Relaxed structures: GeBi2Te4

In GeBi2Te4, every Bi atom was replaced by Sc, Ga or In. Each began in the structure of GeBi2Te4, and the atoms and the lattice relaxed within its symmetry.

GeBi2Te4 (R-3m), relaxed in LDA (CP2K):
{"group": "R-3m", "cell": {"a": 4.306, "c": 40.472}, "sites": [["Bi", "6c", 0, 0, 0.4243], ["Ge", "3a", 0, 0, 0], ["Te", "6c", 0, 0, 0.1342], ["Te", "6c", 0, 0, 0.2933]]}

GeSc2Te4 (R-3m), relaxed in r2SCAN+rVV10 (our DFT code):
{"group": "R-3m", "cell": {"a": 4.151, "c": 40.937}, "sites": [["Ge", "3a", 0, 0, 0], ["Sc", "6c", 0, 0, 0.4226], ["Te", "6c", 0, 0, 0.1261], ["Te", "6c", 0, 0, 0.2908]]}

GeSc2Te4 (R-3m), relaxed in LDA (CP2K):
{"group": "R-3m", "cell": {"a": 4.074, "c": 40.202}, "sites": [["Ge", "3a", 0, 0, 0], ["Sc", "6c", 0, 0, 0.4232], ["Te", "6c", 0, 0, 0.1274], ["Te", "6c", 0, 0, 0.2901]]}

GeGa2Te4 (R-3m), relaxed in LDA (CP2K):
{"group": "R-3m", "cell": {"a": 4.015, "c": 38.974}, "sites": [["Ga", "6c", 0, 0, 0.4262], ["Ge", "3a", 0, 0, 0], ["Te", "6c", 0, 0, 0.1281], ["Te", "6c", 0, 0, 0.2902]]}

GeIn2Te4 (R-3m), relaxed in rVV10 (our DFT code):
{"group": "R-3m", "cell": {"a": 4.354, "c": 40.224}, "sites": [["Ge", "3a", 0, 0, 0], ["In", "6c", 0, 0, 0.4261], ["Te", "6c", 0, 0, 0.1305], ["Te", "6c", 0, 0, 0.2912]]}

GeIn2Te4 (R-3m), relaxed in LDA (CP2K):
{"group": "R-3m", "cell": {"a": 4.21, "c": 39.141}, "sites": [["Ge", "3a", 0, 0, 0], ["In", "6c", 0, 0, 0.4253], ["Te", "6c", 0, 0, 0.1302], ["Te", "6c", 0, 0, 0.2917]]}

GeIn2Te4 (R-3m), held on the lattice of GeBi2Te4, relaxed in rVV10 (our DFT code):
{"group": "R-3m", "cell": {"a": 4.432, "c": 41.896}, "sites": [["Ge", "3a", 0, 0, 0], ["In", "6c", 0, 0, 0.4238], ["Te", "6c", 0, 0, 0.126], ["Te", "6c", 0, 0, 0.2927]]}

GeIn2Te4 (R-3m), held on the lattice of GeBi2Te4, relaxed in LDA (CP2K):
{"group": "R-3m", "cell": {"a": 4.301, "c": 40.638}, "sites": [["Ge", "3a", 0, 0, 0], ["In", "6c", 0, 0, 0.4221], ["Te", "6c", 0, 0, 0.1245], ["Te", "6c", 0, 0, 0.2935]]}
